Relaxed structures: CdPbO3

Films of CdPbO3 were cut with (0001) or (10-11) faces. Each has the bulk's composition, and bare surfaces. Indices refer to the conventional cell of the ordered crystal (R-3). On the hexagonal axes of the simpler crystal in which Cd and Pb aren't told apart, (0001) is of the type {0001}. The in-plane lattice was held at the bulk's, and all atoms relaxed.

CdPbO3 (R-3), relaxed in HSE06:
{"group": "R-3", "cell": {"a": 5.649, "c": 15.104}, "sites": [["Cd", "6c", 0, 0, 0.3641], ["O", "18f", 0.0188, 0.3056, 0.7542], ["Pb", "6c", 0, 0, 0.1486]]}

CdPbO3 (R-3), relaxed in PBEsol:
{"group": "R-3", "cell": {"a": 5.68, "c": 14.976}, "sites": [["Cd", "6c", 0, 0, 0.3645], ["O", "18f", 0.0158, 0.3022, 0.7523], ["Pb", "6c", 0, 0, 0.1471]]}

The (0001) surface of CdPbO3 (R-3), 10.0 Å film, relaxed in HSE06:
20
Lattice="5.6485 0 0 -2.8243 4.8918 0 0 0 22.0504" pbc="T T F"
Cd 2.824 1.631 7.005
O 0.741 1.707 7.285
O -1.717 3.397 7.285
O 0.976 4.68 7.285
Pb 0 0 8.279
Pb 0 3.261 8.632
O -0.785 1.53 9.667
O 1.892 3.447 9.667
O -1.107 4.807 9.667
Cd 2.824 1.631 10.599
Cd 0 0 11.452
O 3.609 0.101 12.383
O 1.107 1.715 12.383
O 3.756 3.075 12.383
Pb 0 3.261 13.419
Pb 2.824 1.631 13.772
O -0.976 1.842 14.766
O 1.717 3.126 14.766
O -0.741 4.816 14.766
Cd 0 0 15.046

The (0001) surface of CdPbO3 (R-3), 10.0 Å film, relaxed in PBEsol:
20
Lattice="5.6796 0 0 -2.8398 4.9186 0 0 0 22.0504" pbc="T T F"
Cd 2.84 1.64 7.172
O 0.744 1.733 7.278
O -1.711 3.408 7.278
O 0.967 4.696 7.278
Pb 0 0 8.271
Pb 0 3.279 8.669
O -0.804 1.523 9.7
O 1.922 3.461 9.7
O -1.118 4.853 9.7
Cd 2.84 1.64 10.617
Cd 0 0 11.433
O 3.644 0.116 12.35
O 1.118 1.705 12.35
O 3.757 3.097 12.35
Pb 0 3.279 13.381
Pb 2.84 1.64 13.78
O -0.967 1.862 14.772
O 1.711 3.15 14.772
O -0.744 4.825 14.772
Cd 0 0 14.878

The (0001) surface of CdPbO3 (R-3), 10.0 Å film, relaxed in r2SCAN:
20
Lattice="5.6794 0 0 -2.8397 4.9185 0 0 0 22.0504" pbc="T T F"
Cd 2.84 1.639 7.097
O 0.741 1.727 7.276
O -1.714 3.414 7.276
O 0.974 4.696 7.276
Pb 0 0 8.265
Pb 0 3.279 8.654
O -0.801 1.528 9.683
O 1.916 3.461 9.683
O -1.116 4.848 9.683
Cd 2.84 1.639 10.622
Cd 0 0 11.429
O 3.641 0.111 12.367
O 1.116 1.71 12.367
O 3.763 3.097 12.367
Pb 0 3.279 13.397
Pb 2.84 1.639 13.786
O -0.974 1.862 14.774
O 1.714 3.144 14.774
O -0.741 4.831 14.774
Cd 0 0 14.954

The (10-11) surface of CdPbO3 (R-3), 9.3 Å film, relaxed in HSE06:
20
Lattice="5.9988 0.0319 0 -2.6857 4.9692 0 0 0 21.8803" pbc="T T F"
O 3.081 0.668 6.545
Cd 1.969 4.366 7.143
O -1.905 3.726 7.582
Pb 1.591 0.71 7.915
O 1.137 2.719 8.32
O 5.391 0.744 8.846
Pb -0.895 2.738 9.256
O -0.289 4.831 9.685
Cd 1.894 4.233 10.364
O 3.534 2.791 10.704
O 0.355 2.521 11.176
Cd 1.994 1.079 11.516
O 4.177 0.481 12.196
Pb -1.215 2.543 12.624
O -1.503 4.568 13.034
O 2.752 2.593 13.56
Pb 2.298 4.602 13.965
O -0.206 1.555 14.298
Cd 1.92 0.946 14.737
O 0.807 4.644 15.335

The (10-11) surface of CdPbO3 (R-3), 9.3 Å film, relaxed in PBEsol:
20
Lattice="5.9725 0 0 -2.7005 4.9965 0 0 0 21.8803" pbc="T T F"
O 3.169 0.729 6.552
Cd 1.979 4.399 7.16
O -1.881 3.752 7.504
Pb 1.63 0.729 7.912
O 1.157 2.759 8.328
O 5.425 0.693 8.876
Pb -0.905 2.749 9.239
O -0.27 4.852 9.695
Cd 1.879 4.232 10.379
O 3.479 2.76 10.7
O 0.365 2.546 11.18
Cd 1.964 1.073 11.501
O 4.113 0.453 12.185
Pb -1.224 2.556 12.641
O -1.582 4.612 13.004
O 2.686 2.546 13.552
Pb 2.214 4.576 13.968
O -0.248 1.553 14.376
Cd 1.865 0.907 14.72
O 0.675 4.576 15.328

The (10-11) surface of CdPbO3 (R-3), 9.3 Å film, relaxed in r2SCAN:
20
Lattice="5.9893 0.0092 0 -2.7004 4.9963 0 0 0 21.8803" pbc="T T F"
O 3.146 0.733 6.558
Cd 1.984 4.4 7.137
O -1.883 3.758 7.526
Pb 1.618 0.739 7.918
O 1.163 2.771 8.343
O 5.426 0.721 8.853
Pb -0.905 2.758 9.242
O -0.285 4.862 9.695
Cd 1.881 4.235 10.36
O 3.505 2.774 10.698
O 0.358 2.542 11.182
Cd 1.981 1.081 11.521
O 4.147 0.454 12.186
Pb -1.221 2.549 12.638
O -1.563 4.595 13.027
O 2.7 2.545 13.537
Pb 2.245 4.576 13.963
O -0.244 1.549 14.354
Cd 1.878 0.915 14.743
O 0.717 4.583 15.322
